Relaxed structures: Rh

In pure Rh, every Rh atom was replaced by Co or Ru. Each began in the structure of Rh, and the atoms and the lattice relaxed within its symmetry.

Rh (P63/mmc), relaxed in PBE (VASP):
{"group": "P6_3/mmc", "cell": {"a": 2.709, "c": 8.847}, "sites": [["Rh", "2a", 0, 0, 0], ["Rh", "2c", "1/3", "2/3", 0.25]]}

Rh (P63/mmc), relaxed in vdW-DF-cx (SIESTA):
{"group": "P6_3/mmc", "cell": {"a": 2.688, "c": 8.769}, "sites": [["Rh", "2a", 0, 0, 0], ["Rh", "2c", "1/3", "2/3", 0.25]]}

Co (P63/mmc), spin-polarized, relaxed in r2SCAN (VASP):
{"group": "P6_3/mmc", "cell": {"a": 2.474, "c": 8.058}, "sites": [["Co", "2a", 0, 0, 0], ["Co", "2c", "1/3", "2/3", 0.25]]}

Co (P63/mmc), spin-polarized, relaxed in vdW-DF-cx (SIESTA):
{"group": "P6_3/mmc", "cell": {"a": 2.467, "c": 7.986}, "sites": [["Co", "2a", 0, 0, 0], ["Co", "2c", "1/3", "2/3", 0.25]]}
